Relaxed structures from a DFT study of Hf on Dy's site in Dy2O3 (Ia-3)

They can include metastable forms and reference structures, such as a clean host or a free molecule. Learned potentials proposed many of the starting structures, and made any amorphous part.

A periodic cell (Dy31HfO48, charge +1), relaxed in r2SCAN:
80
Lattice="0 0 -10.5989 0 10.5989 0 10.5989 0 0" pbc="T T T"
Dy 7.958 2.283 -10.588
Dy 2.649 2.991 -10.57
O 9.199 9.291 -9.695
O 3.824 1.378 -9.558
O 6.812 3.919 -9.562
O 1.492 6.705 -9.56
O 9.691 1.4 -9.293
O 1.04 3.825 -9.223
O 6.348 6.806 -9.239
O 4.211 9.103 -9.235
O 1.305 9.691 -9.202
O 6.704 1.041 -9.107
O 3.925 4.253 -9.103
O 9.23 6.387 -9.107
Dy 5.312 2.656 -8.291
Dy 0.012 7.959 -8.318
Dy 2.989 0.027 -7.952
Dy 7.61 5.309 -7.952
Dy 8.316 10.584 -7.963
Dy 2.309 5.313 -7.945
Dy 0.029 2.65 -7.608
Dy 5.289 7.949 -7.615
O 1.378 1.042 -6.777
O 9.235 4.248 -6.81
O 3.921 6.352 -6.792
O 6.679 9.559 -6.816
O 4.252 1.498 -6.676
O 6.351 3.809 -6.678
O 1.038 6.812 -6.682
O 9.556 9.104 -6.707
O 9.102 1.367 -6.389
O 6.788 6.675 -6.354
O 3.791 9.237 -6.353
O 1.497 3.925 -6.348
Dy -0.001 0 -5.303
Dy 5.298 0 -5.301
Dy 2.655 2.31 -5.288
Dy 7.948 2.986 -5.311
Dy 5.297 5.299 -5.303
Dy 10.597 5.299 -5.302
Dy 2.648 7.613 -5.293
Dy 7.941 8.287 -5.316
O 6.806 1.362 -4.252
O 3.808 3.922 -4.25
O 9.098 6.671 -4.256
O 1.494 9.232 -4.215
O 1.04 1.494 -3.895
O 9.559 3.784 -3.921
O 4.245 6.789 -3.926
O 6.345 9.098 -3.929
O 3.918 1.04 -3.788
O 6.675 4.247 -3.813
O 1.361 6.35 -3.795
O 9.219 9.555 -3.826
Dy 5.308 2.649 -2.989
Dy 10.569 7.947 -2.995
Dy 2.986 5.289 -2.652
Dy 8.287 5.285 -2.658
Dy 7.606 10.57 -2.654
Dy 2.281 0.013 -2.641
Dy 10.584 2.639 -2.284
Dy 5.284 7.943 -2.313
O 1.366 4.213 -1.497
O 6.671 6.346 -1.502
O 3.893 9.558 -1.497
O 9.29 0.906 -1.402
O 6.384 1.495 -1.368
O 4.247 3.791 -1.365
O 9.554 6.776 -1.381
O 0.906 9.2 -1.309
O 9.103 3.894 -1.043
O 3.784 6.679 -1.042
O 6.774 9.22 -1.046
O 1.4 1.308 -0.909
Hf 0 0.005 0
Dy 5.299 5.299 -0.003
Dy 10.597 5.298 -0.003
Dy 7.947 7.606 -0.03
Dy 2.639 8.315 -0.017
Dy 5.298 10.598 -0.003

A periodic cell (Dy31HfO48, charge -1), relaxed in r2SCAN:
80
Lattice="0 0 -10.5989 0 10.5989 0 10.5989 0 0" pbc="T T T"
Dy 7.956 2.299 -10.593
Hf 0.173 0.172 -10.426
Dy 2.514 2.899 -10.429
O 3.971 1.407 -9.645
O 6.804 3.938 -9.555
O 1.499 6.708 -9.563
O 9.227 9.32 -9.621
O 9.539 1.441 -9.269
O 0.954 3.972 -9.192
O 6.341 6.829 -9.233
O 4.22 9.133 -9.236
O 1.329 9.539 -9.158
O 6.707 1.035 -9.1
O 3.902 4.257 -9.085
O 9.216 6.398 -9.111
Dy 5.317 2.661 -8.304
Dy 0.005 7.957 -8.3
Dy 2.898 0.17 -8.084
Dy 8.309 10.588 -7.954
Dy 2.295 5.317 -7.937
Dy 7.62 5.315 -7.947
Dy 0.169 2.515 -7.701
Dy 5.26 7.981 -7.611
O 9.241 4.27 -6.812
O 3.923 6.359 -6.781
O 6.674 9.553 -6.806
O 4.256 1.513 -6.697
O 6.359 3.817 -6.676
O 1.045 6.806 -6.661
O 9.548 9.095 -6.668
O 1.407 0.956 -6.628
O 9.133 1.363 -6.379
O 1.513 3.902 -6.342
O 6.782 6.683 -6.343
O 3.787 9.241 -6.33
Dy 5.283 0.001 -5.321
Dy 2.662 2.296 -5.282
Dy 7.981 2.988 -5.339
Dy 0.001 5.279 -5.316
Dy 5.296 5.296 -5.303
Dy 2.653 7.621 -5.283
Dy 7.944 8.284 -5.297
Dy 10.591 10.595 -5.265
O 6.829 1.366 -4.258
O 3.818 3.924 -4.24
O 9.114 6.677 -4.245
O 1.488 9.217 -4.201
O 1.037 1.5 -3.892
O 9.554 3.794 -3.925
O 4.256 6.782 -3.915
O 6.353 9.114 -3.923
O 3.939 1.046 -3.793
O 6.684 4.257 -3.817
O 1.367 6.342 -3.769
O 9.224 9.535 -3.785
Dy 5.316 2.654 -2.978
Dy -0.001 7.968 -2.946
Dy 8.285 5.302 -2.655
Dy 2.3 0.006 -2.643
Dy 7.652 -0.001 -2.631
Dy 2.988 5.26 -2.617
Dy 10.588 2.645 -2.289
Dy 5.301 7.944 -2.315
O 1.362 4.22 -1.466
O 6.676 6.352 -1.486
O 3.93 9.549 -1.504
O 9.32 0.979 -1.371
O 6.397 1.488 -1.382
O 4.269 3.786 -1.359
O 9.533 6.814 -1.375
O 0.98 9.228 -1.28
O 1.442 1.33 -1.059
O 6.812 9.224 -1.066
O 9.095 3.931 -1.049
O 3.794 6.674 -1.045
Dy 5.278 5.283 0.001
Dy 10.594 5.335 -0.008
Dy 7.967 7.653 -0.002
Dy 2.645 8.31 -0.011
Dy 5.333 10.591 -0.005

A periodic cell (Dy31HfO48, charge +1), relaxed in r2SCAN:
80
Lattice="0 0 -10.5989 0 10.5989 0 10.5989 0 0" pbc="T T T"
Dy 0.015 0.03 -10.591
Dy 7.955 7.618 -10.597
Dy 2.663 8.307 -10.593
O 6.787 3.929 -9.551
O 9.143 9.237 -9.553
O 1.497 6.703 -9.547
O 3.687 1.298 -9.439
O 9.548 1.501 -9.225
O 1.037 3.816 -9.232
O 6.32 6.82 -9.231
O 6.657 1.051 -9.106
O 3.921 4.235 -9.105
O 9.223 6.36 -9.092
O 4.203 9.213 -9.15
O 1.476 9.644 -9.007
Dy 5.296 2.653 -8.288
Dy 0.009 7.953 -8.284
Hf 3.011 0.001 -7.954
Dy 8.29 0 -7.952
Dy 2.305 5.3 -7.953
Dy 7.607 5.298 -7.951
Dy 0.012 2.643 -7.619
Dy 5.296 7.945 -7.615
O 1.478 0.954 -6.894
O 4.202 1.383 -6.753
O 9.224 4.237 -6.81
O 3.921 6.363 -6.798
O 6.657 9.546 -6.799
O 6.321 3.777 -6.671
O 1.039 6.785 -6.671
O 9.55 9.1 -6.677
O 3.682 9.301 -6.469
O 1.496 3.899 -6.358
O 6.787 6.669 -6.353
O 9.142 1.363 -6.349
Dy 2.661 2.295 -5.313
Dy 7.956 2.982 -5.304
Dy 5.298 5.304 -5.298
Dy 10.595 5.288 -5.301
Dy 2.63 7.604 -5.304
Dy 7.952 8.28 -5.301
Dy 0.013 10.572 -5.308
Dy 5.304 10.582 -5.298
O 6.781 1.356 -4.279
O 3.8 3.916 -4.269
O 9.11 6.671 -4.254
O 1.506 9.221 -4.244
O 1.054 1.497 -3.967
O 9.55 3.798 -3.932
O 4.249 6.807 -3.935
O 6.34 9.101 -3.931
O 3.93 1.036 -3.828
O 6.67 4.249 -3.811
O 1.376 6.342 -3.815
O 9.237 9.559 -3.813
Dy 5.297 2.653 -2.998
Dy 0.003 7.945 -2.982
Dy 2.313 0.001 -2.652
Dy 7.612 0.001 -2.651
Dy 2.994 5.3 -2.652
Dy 8.286 5.299 -2.652
Dy 0.003 2.653 -2.321
Dy 5.298 7.947 -2.306
O 9.238 1.04 -1.489
O 1.376 4.257 -1.49
O 6.671 6.35 -1.493
O 3.93 9.564 -1.479
O 6.338 1.499 -1.373
O 4.247 3.793 -1.369
O 9.548 6.802 -1.372
O 1.052 9.103 -1.336
O 1.506 1.378 -1.06
O 9.111 3.929 -1.048
O 3.801 6.684 -1.035
O 6.784 9.242 -1.026
Dy 5.303 0.015 -0.007
Dy 7.952 2.318 -0.004
Dy 2.628 2.994 0.001
Dy 5.298 5.295 -0.007
Dy 10.595 5.313 -0.003

A periodic cell (Dy31HfO48, charge -1), relaxed in r2SCAN:
80
Lattice="0 0 -10.5989 0 10.5989 0 10.5989 0 0" pbc="T T T"
Dy 7.953 7.63 -10.579
Dy 2.676 8.305 -10.572
Dy 5.355 10.578 -10.596
Dy 0.123 0.124 -10.492
Dy 2.52 2.906 -10.448
O 3.922 1.355 -9.614
O 6.787 3.939 -9.552
O 1.499 6.71 -9.55
O 9.157 9.248 -9.534
O 9.475 1.522 -9.218
O 0.944 3.955 -9.203
O 6.306 6.832 -9.229
O 6.694 1.04 -9.103
O 3.901 4.238 -9.089
O 9.209 6.377 -9.089
O 4.176 9.265 -9.145
O 1.462 9.544 -8.988
Dy 5.316 2.649 -8.316
Dy 0.011 7.953 -8.27
Hf 2.812 0.299 -8.19
Dy 8.304 0 -7.944
Dy 2.284 5.299 -7.938
Dy 7.611 5.305 -7.942
Dy 0.157 2.519 -7.695
Dy 5.235 7.994 -7.59
O 4.142 1.392 -6.834
O 9.223 4.255 -6.809
O 3.916 6.326 -6.788
O 6.678 9.545 -6.808
O 1.466 0.842 -6.716
O 6.327 3.768 -6.671
O 1.034 6.773 -6.656
O 9.547 9.078 -6.652
O 9.165 1.35 -6.346
O 1.503 3.872 -6.343
O 6.772 6.668 -6.341
O 3.833 9.162 -6.233
Dy 2.659 2.261 -5.308
Dy 7.982 2.971 -5.332
Dy 5.291 5.284 -5.3
Dy 10.591 5.261 -5.314
Dy 2.651 7.588 -5.278
Dy 7.941 8.271 -5.294
Dy 0.006 10.555 -5.27
Dy 5.274 10.56 -5.344
O 6.811 1.362 -4.271
O 3.803 3.893 -4.26
O 9.109 6.661 -4.253
O 1.487 9.188 -4.204
O 1.046 1.488 -3.952
O 9.545 3.79 -3.933
O 4.257 6.752 -3.903
O 6.342 9.103 -3.933
O 3.943 1.032 -3.838
O 6.675 4.242 -3.813
O 1.36 6.306 -3.767
O 9.229 9.523 -3.785
Dy 5.303 2.638 -2.985
Dy 0.011 7.937 -2.953
Dy 7.635 0.005 -2.655
Dy 8.279 5.299 -2.655
Dy 2.333 10.58 -2.654
Dy 2.991 5.25 -2.614
Dy 0.011 2.653 -2.322
Dy 5.308 7.932 -2.318
O 9.257 1.064 -1.478
O 1.362 4.245 -1.454
O 6.666 6.336 -1.486
O 3.96 9.542 -1.489
O 6.365 1.48 -1.382
O 4.269 3.783 -1.361
O 9.518 6.819 -1.37
O 1.079 9.111 -1.311
O 1.527 1.384 -1.156
O 9.1 3.946 -1.055
O 6.823 9.217 -1.062
O 3.799 6.675 -1.03
Dy 7.955 2.322 -0.011
Dy 5.272 5.279 0
Dy 10.589 5.341 -0.009

A periodic cell (Dy31HfO48, atomic moments summing to 0.6 μB), relaxed in r2SCAN:
80
Lattice="0 0 -10.5989 0 10.5989 0 10.5989 0 0" pbc="T T T"
Dy 7.96 7.628 -10.588
Dy 2.667 8.298 -10.581
Dy 0.092 0.092 -10.512
Dy 2.574 2.94 -10.509
O 6.789 3.932 -9.55
O 3.825 1.298 -9.497
O 1.498 6.702 -9.547
O 9.157 9.245 -9.535
O 9.492 1.51 -9.208
O 0.996 3.905 -9.211
O 6.312 6.826 -9.23
O 4.204 9.221 -9.162
O 6.676 1.039 -9.104
O 3.914 4.228 -9.083
O 9.216 6.371 -9.091
O 1.485 9.564 -8.983
Dy 5.313 2.645 -8.296
Dy 0.013 7.953 -8.273
Hf 2.963 0.081 -8.016
Dy 2.297 5.303 -7.945
Dy 7.618 5.296 -7.946
Dy 8.292 10.594 -7.944
Dy 0.099 2.563 -7.656
Dy 5.272 7.964 -7.618
O 1.479 0.877 -6.755
O 4.192 1.41 -6.769
O 9.237 4.232 -6.818
O 3.921 6.367 -6.789
O 6.653 9.54 -6.796
O 6.332 3.777 -6.668
O 1.038 6.776 -6.659
O 9.542 9.083 -6.659
O 3.673 9.313 -6.465
O 1.514 3.879 -6.352
O 9.156 1.348 -6.343
O 6.782 6.665 -6.348
Dy 2.657 2.272 -5.296
Dy 7.976 2.972 -5.323
Dy 5.294 5.293 -5.298
Dy 10.597 5.266 -5.309
Dy 2.63 7.612 -5.303
Dy 7.946 8.271 -5.295
Dy 0.011 10.562 -5.283
Dy 5.286 10.582 -5.319
O 6.789 1.351 -4.285
O 3.804 3.908 -4.253
O 9.112 6.659 -4.255
O 1.499 9.202 -4.217
O 1.046 1.49 -3.947
O 9.549 3.79 -3.931
O 4.248 6.796 -3.93
O 6.328 9.101 -3.936
O 3.938 1.028 -3.825
O 6.674 4.244 -3.812
O 1.376 6.328 -3.802
O 9.229 9.531 -3.791
Dy 5.3 2.644 -2.99
Dy 0.006 7.941 -2.961
Dy 8.285 5.294 -2.651
Dy 7.628 -0.001 -2.648
Dy 2.987 5.273 -2.63
Dy 2.321 10.587 -2.645
Dy 0.007 2.649 -2.316
Dy 5.302 7.937 -2.308
O 9.254 1.048 -1.473
O 1.37 4.249 -1.468
O 6.668 6.338 -1.487
O 3.946 9.548 -1.483
O 6.356 1.488 -1.38
O 4.249 3.771 -1.351
O 9.534 6.807 -1.37
O 1.067 9.108 -1.315
O 1.526 1.382 -1.115
O 9.105 3.934 -1.049
O 3.801 6.672 -1.034
O 6.804 9.228 -1.046
Dy 5.328 0.001 -0.005
Dy 7.957 2.314 -0.002
Dy 5.285 5.279 0
Dy 10.593 5.323 0

A periodic cell (Dy63HfO96, charge +1), relaxed in r2SCAN:
160
Lattice="-10.5989 -10.5989 0 -10.5989 0 -10.5989 0 -10.5989 -10.5989" pbc="T T T"
O -11.996 -11.904 -20.292
O -14.846 -14.392 -19.831
O -17.276 -16.946 -19.7
Dy -12.884 -10.614 -18.558
Dy -13.585 -15.891 -18.549
Dy -15.902 -13.248 -18.206
Dy -10.574 -7.949 -18.205
O -17.274 -14.851 -17.39
O -14.516 -11.639 -17.408
O -9.223 -9.558 -17.385
O -16.946 -19.702 -17.276
O -14.851 -17.39 -17.274
O -11.645 -12.097 -17.305
O -12.1 -9.231 -16.988
O -19.701 -17.276 -16.946
O -14.405 -14.525 -16.948
Dy -13.249 -18.207 -15.902
Dy -15.897 -15.897 -15.897
Dy -18.549 -13.585 -15.891
Dy -13.252 -12.91 -15.903
Dy -10.599 -10.6 -15.896
Dy -7.947 -8.293 -15.887
O -17.39 -17.274 -14.851
O -12.1 -14.531 -14.855
O -9.111 -11.971 -14.856
O -14.399 -9.23 -14.855
O -14.393 -19.831 -14.847
O -11.64 -17.408 -14.516
O -16.948 -14.405 -14.525
O -14.855 -12.1 -14.531
O -9.56 -9.106 -14.527
O -11.644 -6.798 -14.529
O -14.525 -16.949 -14.405
O -9.231 -14.855 -14.399
O -19.831 -14.847 -14.392
O -11.973 -11.646 -14.416
O -6.668 -9.554 -14.399
Dy -15.891 -18.549 -13.585
Dy -10.603 -13.25 -13.589
Dy -12.911 -15.903 -13.251
Dy -13.589 -10.603 -13.25
Dy -12.905 -5.309 -13.251
Dy -18.206 -15.902 -13.248
Dy -8.294 -10.599 -13.247
Dy -2.992 -10.625 -13.248
Dy -10.614 -18.557 -12.884
Dy -15.903 -13.252 -12.91
Dy -5.309 -13.251 -12.905
Dy -10.599 -7.95 -12.904
O -9.231 -16.988 -12.1
O -14.532 -14.856 -12.099
O -17.305 -11.645 -12.097
O -6.67 -11.637 -12.091
O -11.972 -9.555 -12.095
O -9.226 -6.342 -12.087
O -11.905 -20.292 -11.995
O -11.647 -14.416 -11.973
O -9.555 -12.096 -11.972
O -14.856 -9.111 -11.971
O -4.21 -9.098 -11.967
O -6.342 -6.798 -11.967
O -11.639 -3.812 -11.974
O -20.292 -11.995 -11.905
O -12.097 -17.305 -11.645
O -17.408 -14.516 -11.639
O -6.799 -14.53 -11.643
O -14.416 -11.973 -11.646
O -3.813 -11.974 -11.639
O -9.101 -9.225 -11.642
O -12.091 -6.67 -11.637
Dy -7.95 -18.206 -10.574
Dy -10.6 -15.896 -10.598
Dy -13.25 -13.589 -10.602
Dy -18.558 -12.884 -10.614
Dy -7.95 -12.904 -10.598
Dy -15.896 -10.599 -10.599
Dy -10.599 -10.598 -10.598
Dy -5.302 -10.599 -10.598
Dy -13.247 -8.294 -10.599
Dy -2.64 -8.314 -10.583
Dy -7.947 -7.608 -10.595
Dy -10.598 -5.301 -10.599
Dy -5.299 -5.3 -10.598
Dy -13.247 -2.992 -10.624
O -9.107 -14.527 -9.56
O -12.096 -11.972 -9.555
O -17.385 -9.223 -9.558
O -6.782 -9.224 -9.551
O -14.399 -6.668 -9.554
O -3.789 -6.682 -9.558
O -9.101 -3.893 -9.552
O -0.905 -9.202 -9.293
O -9.558 -17.385 -9.223
O -14.855 -14.4 -9.23
O -16.988 -12.1 -9.231
O -6.341 -12.087 -9.226
O -11.642 -9.101 -9.225
O -9.551 -6.782 -9.224
O -9.294 -0.906 -9.203
O -11.972 -14.856 -9.11
O -9.225 -11.643 -9.101
O -14.527 -9.56 -9.106
O -3.893 -9.553 -9.101
O -6.666 -6.342 -9.098
O -11.967 -4.21 -9.098
Dy -10.599 -13.248 -8.293
Dy -15.888 -7.947 -8.292
Dy -5.294 -7.946 -8.287
Dy -10.583 -2.64 -8.314
Dy -18.206 -10.574 -7.95
Dy -8.293 -15.888 -7.946
Dy -12.904 -10.599 -7.95
Dy -7.608 -10.595 -7.947
Dy -8.287 -5.294 -7.946
Dy -2.991 -5.296 -7.949
Dy -10.595 -7.947 -7.608
Dy -5.307 -2.648 -7.612
O -14.53 -11.644 -6.798
O -9.224 -9.551 -6.782
O -1.367 -6.35 -6.805
O -11.967 -6.342 -6.797
O -6.672 -4.249 -6.792
O -9.554 -14.399 -6.667
O -11.638 -12.091 -6.67
O -6.342 -9.098 -6.665
O -4.249 -6.792 -6.672
O -9.559 -3.789 -6.681
O -6.805 -1.367 -6.351
O -6.798 -11.967 -6.342
O -12.087 -9.226 -6.341
O -9.098 -6.666 -6.342
O -3.807 -3.924 -6.347
Dy -13.251 -12.905 -5.31
Dy -10.599 -10.598 -5.301
Dy -5.299 -10.598 -5.298
Dy -7.946 -8.287 -5.294
Dy -2.649 -7.612 -5.306
Dy -10.599 -5.299 -5.298
Dy -5.301 -5.3 -5.3
Dy 0 -5.299 -5.298
Dy -7.949 -2.991 -5.296
Dy -5.3 -0.001 -5.3
O -1.496 -3.922 -4.252
O -9.098 -11.967 -4.21
O -6.792 -6.672 -4.249
O -9.553 -9.101 -3.893
O -6.347 -3.807 -3.923
O -4.252 -1.497 -3.922
O -11.974 -11.639 -3.812
O -6.682 -9.558 -3.789
O -3.924 -6.347 -3.807
Dy -10.624 -13.248 -2.992
Dy -5.296 -7.949 -2.991
Dy -8.314 -10.584 -2.64
Dy -7.612 -5.306 -2.648
O -3.922 -4.252 -1.496
O -6.351 -6.805 -1.366
O -9.202 -9.293 -0.905
Dy -5.3 -5.299 0.002
Hf 0 0.001 0

A periodic cell (Dy63HfO96, charge -1), relaxed in r2SCAN:
160
Lattice="-10.5989 -10.5989 0 -10.5989 0 -10.5989 0 -10.5989 -10.5989" pbc="T T T"
Hf -21.032 -21.031 -21.031
O -11.982 -11.894 -20.202
O -14.838 -14.381 -19.824
O -17.29 -16.943 -19.685
Dy -13.588 -15.886 -18.551
Dy -12.903 -10.616 -18.556
Dy -10.452 -8.071 -18.296
Dy -15.901 -13.247 -18.203
O -17.272 -14.837 -17.383
O -14.528 -11.648 -17.398
O -16.943 -19.685 -17.29
O -14.838 -17.383 -17.272
O -11.651 -12.106 -17.271
O -9.199 -9.627 -17.241
O -12.074 -9.241 -16.983
O -19.686 -17.29 -16.942
O -14.407 -14.526 -16.941
Dy -13.248 -18.203 -15.901
Dy -15.906 -15.906 -15.906
Dy -10.59 -15.893 -15.892
Dy -18.552 -13.588 -15.886
Dy -13.251 -12.913 -15.898
Dy -10.608 -10.603 -15.866
Dy -7.944 -8.304 -15.884
O -12.095 -14.533 -14.86
O -14.383 -9.228 -14.869
O -14.381 -19.824 -14.837
O -17.383 -17.272 -14.837
O -9.108 -11.981 -14.823
O -11.649 -17.398 -14.528
O -16.941 -14.407 -14.526
O -14.86 -12.095 -14.534
O -9.557 -9.107 -14.483
O -11.635 -6.797 -14.523
O -14.526 -16.941 -14.407
O -9.229 -14.869 -14.383
O -19.825 -14.838 -14.38
O -11.982 -11.669 -14.385
O -6.662 -9.556 -14.393
Dy -15.886 -18.551 -13.588
Dy -10.598 -13.255 -13.584
Dy -12.913 -15.897 -13.251
Dy -13.585 -10.598 -13.255
Dy -18.203 -15.901 -13.248
Dy -8.29 -10.598 -13.239
Dy -2.952 -10.599 -13.218
Dy -12.901 -5.292 -13.248
Dy -10.616 -18.555 -12.903
Dy -15.897 -13.251 -12.913
Dy -5.292 -13.248 -12.9
Dy -10.592 -7.944 -12.895
O -9.242 -16.982 -12.074
O -14.534 -14.86 -12.095
O -17.271 -11.651 -12.107
O -6.663 -11.638 -12.088
O -11.961 -9.552 -12.095
O -9.22 -6.34 -12.082
O -11.894 -20.201 -11.981
O -11.67 -14.384 -11.982
O -9.553 -12.095 -11.961
O -14.823 -9.108 -11.981
O -4.23 -9.101 -11.968
O -6.335 -6.801 -11.961
O -11.628 -3.8 -11.957
O -20.201 -11.981 -11.894
O -12.107 -17.27 -11.651
O -14.385 -11.982 -11.669
O -17.399 -14.527 -11.648
O -6.797 -14.523 -11.635
O -3.801 -11.957 -11.628
O -9.094 -9.224 -11.625
O -12.088 -6.663 -11.638
Dy -10.603 -15.865 -10.608
Dy -13.255 -13.584 -10.598
Dy -18.556 -12.902 -10.616
Dy -7.944 -12.895 -10.591
Dy -15.866 -10.608 -10.604
Dy -10.594 -10.594 -10.594
Dy -5.299 -10.589 -10.594
Dy -13.239 -8.29 -10.599
Dy -2.646 -8.3 -10.594
Dy -7.943 -7.601 -10.591
Dy -10.594 -5.299 -10.59
Dy -5.295 -5.292 -10.589
Dy -13.218 -2.952 -10.599
Dy -8.072 -18.298 -10.451
O -9.107 -14.483 -9.556
O -12.095 -11.961 -9.552
O -17.24 -9.199 -9.627
O -14.393 -6.662 -9.556
O -9.092 -3.933 -9.553
O -6.791 -9.217 -9.548
O -3.798 -6.665 -9.547
O -1.07 -9.171 -9.27
O -9.627 -17.24 -9.199
O -14.87 -14.383 -9.229
O -16.982 -12.074 -9.242
O -6.34 -12.082 -9.22
O -11.625 -9.093 -9.224
O -9.548 -6.791 -9.218
O -9.271 -1.07 -9.17
O -11.981 -14.822 -9.108
O -9.224 -11.625 -9.094
O -14.483 -9.557 -9.107
O -3.933 -9.553 -9.092
O -6.668 -6.339 -9.094
O -11.968 -4.231 -9.103
Dy -10.598 -13.239 -8.29
Dy -15.884 -7.944 -8.305
Dy -5.291 -7.939 -8.284
Dy -10.594 -2.646 -8.3
Dy -18.296 -10.452 -8.071
Dy -8.304 -15.884 -7.944
Dy -12.895 -10.591 -7.944
Dy -7.601 -10.591 -7.943
Dy -8.285 -5.29 -7.939
Dy -2.978 -5.29 -7.938
Dy -10.591 -7.942 -7.601
Dy -5.334 -2.615 -7.609
O -14.524 -11.635 -6.797
O -9.218 -9.548 -6.791
O -11.961 -6.335 -6.802
O -1.365 -6.329 -6.802
O -6.67 -4.25 -6.788
O -9.556 -14.393 -6.662
O -11.639 -12.088 -6.663
O -6.34 -9.094 -6.668
O -4.25 -6.788 -6.67
O -9.547 -3.798 -6.665
O -6.802 -11.961 -6.335
O -12.083 -9.22 -6.34
O -9.094 -6.668 -6.34
O -3.807 -3.91 -6.34
O -6.803 -1.365 -6.33
Dy -13.249 -12.9 -5.293
Dy -10.59 -10.594 -5.299
Dy -5.293 -10.589 -5.295
Dy -7.939 -8.284 -5.29
Dy -2.615 -7.608 -5.333
Dy -5.289 -5.289 -5.289
Dy -0.004 -5.316 -5.316
Dy -7.938 -2.978 -5.29
Dy -5.317 -0.004 -5.316
O -9.102 -11.968 -4.23
O -6.789 -6.669 -4.25
O -1.485 -3.909 -4.237
O -9.553 -9.092 -3.933
O -6.34 -3.806 -3.91
O -4.237 -1.485 -3.909
O -11.957 -11.628 -3.8
O -6.665 -9.546 -3.798
O -3.91 -6.339 -3.807
Dy -10.599 -13.218 -2.952
Dy -5.29 -7.937 -2.978
Dy -8.3 -10.593 -2.646
Dy -7.609 -5.333 -2.615
O -3.909 -4.237 -1.485
O -6.33 -6.803 -1.364
O -9.17 -9.27 -1.071
Dy -5.316 -5.317 -0.004

A periodic cell (Dy31HfO48, charge +1), relaxed in HSE06:
80
Lattice="0 0 -10.5989 0 10.5989 0 10.5989 0 0" pbc="T T T"
Dy 7.96 2.285 -10.582
Dy 2.65 2.987 -10.578
O 9.2 9.296 -9.695
O 3.819 1.376 -9.558
O 6.814 3.923 -9.56
O 1.496 6.702 -9.561
O 9.695 1.392 -9.3
O 1.043 3.82 -9.226
O 6.35 6.81 -9.24
O 4.208 9.102 -9.238
O 1.302 9.696 -9.205
O 6.702 1.039 -9.105
O 3.924 4.25 -9.101
O 9.233 6.39 -9.105
Dy 5.313 2.653 -8.29
Dy 0.018 7.962 -8.318
Dy 2.987 0.026 -7.95
Dy 7.616 5.311 -7.953
Dy 8.311 10.581 -7.963
Dy 2.31 5.314 -7.946
Dy 0.023 2.651 -7.615
Dy 5.285 7.95 -7.62
O 1.374 1.044 -6.78
O 9.236 4.25 -6.812
O 3.922 6.351 -6.792
O 6.675 9.556 -6.819
O 4.25 1.501 -6.675
O 6.35 3.809 -6.679
O 1.04 6.816 -6.679
O 9.558 9.102 -6.706
O 9.101 1.364 -6.392
O 1.499 3.925 -6.351
O 6.789 6.676 -6.355
O 3.787 9.236 -6.352
Dy 5.298 0 -5.303
Dy 10.597 -0.001 -5.301
Dy 2.655 2.311 -5.286
Dy 7.949 2.982 -5.315
Dy 0 5.299 -5.302
Dy 5.299 5.299 -5.301
Dy 2.647 7.615 -5.289
Dy 7.942 8.287 -5.316
O 6.809 1.36 -4.251
O 9.098 6.673 -4.254
O 3.808 3.924 -4.249
O 1.496 9.234 -4.212
O 1.039 1.496 -3.898
O 9.556 3.782 -3.926
O 4.246 6.789 -3.925
O 6.346 9.099 -3.929
O 3.922 1.04 -3.785
O 6.674 4.246 -3.811
O 1.359 6.35 -3.79
O 9.222 9.555 -3.824
Dy 5.31 2.647 -2.985
Dy 10.572 7.95 -2.987
Dy 2.98 5.286 -2.651
Dy 8.286 5.285 -2.658
Dy 7.613 10.572 -2.651
Dy 2.283 0.018 -2.639
Dy 10.579 2.637 -2.29
Dy 5.285 7.943 -2.314
O 1.361 4.209 -1.5
O 6.671 6.347 -1.502
O 3.894 9.559 -1.499
O 9.296 0.905 -1.397
O 6.389 1.497 -1.367
O 4.248 3.79 -1.365
O 9.554 6.776 -1.378
O 0.905 9.203 -1.306
O 9.101 3.895 -1.043
O 3.781 6.677 -1.044
O 6.775 9.224 -1.046
O 1.391 1.301 -0.905
Dy 5.298 0.001 -0.003
Dy -0.001 5.299 -0.002
Dy 5.298 5.3 -0.002
Dy 7.95 7.614 -0.029
Dy 2.635 8.313 -0.021
Hf 10.597 10.595 -0.003
